Relaxed structures: Li2TaNbSe6

In Li2TaNbSe6, every Ta atom was replaced by V or Bi. Each began in the structure of Li2TaNbSe6, and the atoms and the lattice relaxed within its symmetry.

Li2VNbSe6 (P4/m), held on the lattice of Li2TaNbSe6, spin-polarized, relaxed in PBEsol (GPAW):
{"group": "P4/m", "cell": {"a": 6.673, "c": 5.005}, "sites": [["Li", "2f", 0, 0.5, 0.5], ["Nb", "1a", 0, 0, 0], ["Se", "1b", 0, 0, 0.5], ["Se", "1d", 0.5, 0.5, 0.5], ["Se", "4j", 0.1553, 0.3538, 0], ["V", "1c", 0.5, 0.5, 0]]}
